Relaxed structures: Y2CI2

Sheets with different numbers of (0001) layers were taken from layered Y2CI2, stacked as in the bulk. Indices refer to the conventional cell of the ordered crystal (P-3m1). Each sheet stands free in vacuum, and its atoms and in-plane lattice relaxed.

Y2CI2 (P-3m1), relaxed in HSE06+D3 (VASP):
{"group": "P-3m1", "cell": {"a": 3.84, "c": 10.639}, "sites": [["C", "1a", 0, 0, 0], ["I", "2d", "1/3", "2/3", 0.6755], ["Y", "2d", "1/3", "2/3", 0.1225]]}

Y2CI2 (P-3m1), relaxed in rVV10 (our DFT code):
{"group": "P-3m1", "cell": {"a": 3.884, "c": 10.476}, "sites": [["C", "1a", 0, 0, 0], ["I", "2d", "1/3", "2/3", 0.6661], ["Y", "2d", "1/3", "2/3", 0.1257]]}

A sheet of Y2CI2 (P-3m1), 1 layer, relaxed in HSE06+D3 (VASP):
5
Lattice="3.8433 0 0 -1.9217 3.3284 0 0 0 19.9963" pbc="T T F"
I 0 2.219 6.542
Y 1.922 1.109 8.695
C 0 0 9.998
Y 0 2.219 11.302
I 1.922 1.109 13.454

A sheet of Y2CI2 (P-3m1), 1 layer, relaxed in rVV10 (our DFT code):
5
Lattice="3.8847 0 0 -1.9424 3.3643 0 0 0 19.9963" pbc="T T F"
I 0 2.243 6.499
Y 1.942 1.121 8.681
C 0 0 9.998
Y 0 2.243 11.315
I 1.942 1.121 13.497

A sheet of Y2CI2 (P-3m1), 1 layer, relaxed in r2SCAN+D3(BJ) (our DFT code):
5
Lattice="3.8607 0 0 -1.9304 3.3435 0 0 0 19.9963" pbc="T T F"
I 0 2.229 6.535
Y 1.93 1.114 8.689
C 0 0 9.998
Y 0 2.229 11.307
I 1.93 1.114 13.461

A sheet of Y2CI2 (P-3m1), 2 layers, relaxed in HSE06+D3 (VASP):
10
Lattice="3.8407 0 0 -1.9204 3.3262 0 0 0 30.4743" pbc="T T F"
I 0 2.217 6.486
Y 1.92 1.109 8.639
C 0 0 9.942
Y 0 2.217 11.245
I 1.92 1.109 13.394
I 0 2.217 17.081
Y 1.92 1.109 19.23
C 0 0 20.532
Y 0 2.217 21.836
I 1.92 1.109 23.988

A sheet of Y2CI2 (P-3m1), 2 layers, relaxed in rVV10 (our DFT code):
10
Lattice="3.884 0 0 -1.942 3.3636 0 0 0 30.4743" pbc="T T F"
I 0 2.242 6.502
Y 1.942 1.121 8.684
C 0 0 10.001
Y 0 2.242 11.317
I 1.942 1.121 13.498
I 0 2.242 16.976
Y 1.942 1.121 19.157
C 0 0 20.474
Y 0 2.242 21.791
I 1.942 1.121 23.972

A sheet of Y2CI2 (P-3m1), 2 layers, relaxed in r2SCAN+D3(BJ) (our DFT code):
10
Lattice="3.859 0 0 -1.9295 3.342 0 0 0 30.4743" pbc="T T F"
I 0 2.228 6.523
Y 1.929 1.114 8.677
C 0 0 9.986
Y 0 2.228 11.294
I 1.929 1.114 13.447
I 0 2.228 17.027
Y 1.929 1.114 19.18
C 0 0 20.488
Y 0 2.228 21.797
I 1.929 1.114 23.952

A sheet of Y2CI2 (P-3m1), 3 layers, relaxed in HSE06+D3 (VASP):
15
Lattice="3.8414 0 0 -1.9207 3.3268 0 0 0 40.9523" pbc="T T F"
I 0 2.218 6.355
Y 1.921 1.109 8.508
C 0 0 9.812
Y 0 2.218 11.115
I 1.921 1.109 13.265
I 0 2.218 17.023
Y 1.921 1.109 19.173
C 0 0 20.476
Y 0 2.218 21.779
I 1.921 1.109 23.929
I 0 2.218 27.687
Y 1.921 1.109 29.837
C 0 0 31.141
Y 0 2.218 32.444
I 1.921 1.109 34.597

A sheet of Y2CI2 (P-3m1), 3 layers, relaxed in rVV10 (our DFT code):
15
Lattice="3.8839 0 0 -1.9419 3.3635 0 0 0 40.9523" pbc="T T F"
I 0 2.242 6.521
Y 1.942 1.121 8.703
C 0 0 10.019
Y 0 2.242 11.335
I 1.942 1.121 13.516
I 0 2.242 16.98
Y 1.942 1.121 19.16
C 0 0 20.476
Y 0 2.242 21.792
I 1.942 1.121 23.972
I 0 2.242 27.436
Y 1.942 1.121 29.617
C 0 0 30.933
Y 0 2.242 32.25
I 1.942 1.121 34.431

A sheet of Y2CI2 (P-3m1), 3 layers, relaxed in r2SCAN+D3(BJ) (our DFT code):
15
Lattice="3.8582 0 0 -1.9291 3.3413 0 0 0 40.9523" pbc="T T F"
I 0 2.228 6.519
Y 1.929 1.114 8.674
C 0 0 9.983
Y 0 2.228 11.292
I 1.929 1.114 13.444
I 0 2.228 17.016
Y 1.929 1.114 19.168
C 0 0 20.476
Y 0 2.228 21.784
I 1.929 1.114 23.937
I 0 2.228 27.508
Y 1.929 1.114 29.661
C 0 0 30.969
Y 0 2.228 32.278
I 1.929 1.114 34.433
